Computed properties of C7H5BrS2 (P21)

C7H5BrS2 was derived from C7H5IO2 (P21) by replacing I by Br, then replacing O by S.

How was it computed?
The geometry is from r2SCAN+D3(BJ) (our DFT code, 500 eV cutoff) under symmetry constraints. Single-point runs followed with the hybrid HSE06+D3(BJ) (our DFT code).

Computing times, on virtual CPUs of a shared AMD EPYC server
Method | k-points | One run
r2SCAN+D3(BJ) (our DFT code) | 7×5×2 | 3 min on 1 CPU
r2SCAN+D3(BJ) (VASP) | 7×5×2 | not given
r2SCAN (our DFT code) | 7×5×2 | 94 s on 1 CPU
v2-sregTM (VASP) | 7×5×2 | not given
HSE06+D3(BJ) (our DFT code) | 5×4×2 | 3.6 min on 2 CPUs
One run is the wall time to compute the 30-atom cell from scratch, at fixed geometry with those k-points, plus any analysis of its bands, orbitals and charges, which differs between methods. Semilocal runs correct the energies, forces and stresses of HSE06+D3(BJ) (our DFT code) for a coarse k-mesh, and a single run's time leaves them out.

An atom moved by 1.2 Å as the cell relaxed, so its bonds may not be those that it was built with. The cell's proportions changed by 32% as it relaxed. The formation energy's elemental references include the Br2 molecule, diamond-cubic C and the S8 molecule. The HSE06+D3(BJ) k-mesh is coarse, which can put its gap about 0.05 eV off.

Where are the atoms?
The crystal is monoclinic, P21 (No. 4), with a = 3.950 Å, b = 7.592 Å, c = 13.329 Å, β = 91.7°. Its sites are H 2a (0.531, 0.343, 0.4038), 2a (0.583, 0.483, 0.1249), 2a (0.420, 0.741, 0.0499), 2a (0.007, 0.024, 0.2893), 2a (0.088, 0.838, 0.4214); C 2a (0.326, 0.618, 0.3598), 2a (0.456, 0.519, 0.2747), 2a (0.470, 0.577, 0.1756), 2a (0.370, 0.733, 0.1293), 2a (0.214, 0.877, 0.1715), 2a (0.128, 0.901, 0.2712), 2a (0.178, 0.787, 0.3510); S 2a (0.650, 0.027, 0.5246), 2a (0.608, 0.312, 0.2998); Br 2a (0.089, 0.062, 0.0814).

What does the calculation predict?
Band gap (eV): r2SCAN+D3(BJ) gives 1.60, HSE06+D3(BJ) gives 2.07
Formation energy (eV/atom): r2SCAN+D3(BJ) gives 0.048
Volume per atom (Å³): r2SCAN+D3(BJ) gives 13.32
Harmonic-mean hole mass (m_e): r2SCAN+D3(BJ) gives 2.52, HSE06+D3(BJ) gives 2.29

In r2SCAN+D3(BJ) the gap is indirect; the valence edge is mainly S p and C p; the conduction edge is mainly C p.

What is known of its stability?
In r2SCAN+D3(BJ) it is unstable against its elements.